Relaxed structures: TiVO4

In TiVO4, a fraction x of the V atoms was replaced by Nb. Every composition used one cell of 12 atoms with 2 of these sites, and the atoms and the lattice relaxed.

Ti2NbVO8 (Immm), spin-polarized, relaxed in PBE (VASP):
{"group": "Immm", "cell": {"a": 5.964, "b": 6.595, "c": 6.659}, "sites": [["Nb", "2a", 0, 0, 0], ["O", "4g", 0, 0.3053, 0], ["O", "4h", 0, 0.1961, 0.5], ["O", "8m", 0.2496, 0, 0.1988], ["Ti", "4f", 0.2455, 0, 0.5], ["V", "2b", 0, 0.5, 0.5]]}

TiNbO4 (Cmmm), spin-polarized, relaxed in PBE (VASP):
{"group": "Cmmm", "cell": {"a": 6.679, "b": 6.818, "c": 2.993}, "sites": [["Nb", "2d", 0, 0, 0.5], ["O", "4h", 0.1966, 0.5, 0.5], ["O", "4i", 0, 0.2037, 0], ["Ti", "2b", 0, 0.5, 0]]}
